Computed properties of PbTi2GeO6 (P4mm)

The starting structure is that of PbTiO3 (P4mm), with 1/2 of the Pb replaced by Ge in one ordered arrangement.

Structure relaxed by rev-vdW-DF2 in the program VASP. Also run on that structure: r2SCAN (VASP).

Computing times, on virtual CPUs of a shared server
Method | k-points | One run
rev-vdW-DF2 (VASP) | 8×8×3 | 2.5 min on 2 CPUs
r2SCAN (VASP) | 8×8×3 | 4.7 min on 1 CPU
One run is the wall time to compute the 10-atom cell from scratch, at fixed geometry with those k-points, plus any analysis of its bands, orbitals and charges, which differs between methods.

A machine-learned potential finds that this structure, once disturbed, distorts and gains at least 27 meV per atom. Spin-orbit coupling is left out of the properties listed below, though the crystal holds Pb.

data_PbTi2GeO6
_symmetry_space_group_name_H-M 'P4mm'
_symmetry_Int_Tables_number 99
_cell_length_a 3.807
_cell_length_b 3.807
_cell_length_c 8.984
_cell_angle_alpha 90
_cell_angle_beta 90
_cell_angle_gamma 90
loop_
_atom_site_label
_atom_site_fract_x
_atom_site_fract_y
_atom_site_fract_z
O1 0 0.5 0.2263
O2 0.5 0.5 0.4752
O3 0 0.5 0.749
O4 0.5 0.5 0.0038
Ti1 0.5 0.5 0.2813
Ti2 0.5 0.5 0.8107
Ge1 0 0 0.0919
Pb1 0 0 0.5768

Ti has 5 O at 1.74 to 1.98 Å; Ge has 4 O at 2.25 Å; Pb has 8 O at 2.45 to 2.84 Å.

Property | rev-vdW-DF2 | r2SCAN
Band gap (eV) | 1.47 | 1.76
Formation energy (eV/atom) | −2.448 | n/a
Volume per atom (Å³) | 13.02 | n/a
Harmonic-mean electron mass (m_e) | 1.062 | 1.100
Harmonic-mean hole mass (m_e) | 0.60 | 0.60

In rev-vdW-DF2 the gap is indirect; the valence edge is mainly O p; the conduction edge is mainly Ti d.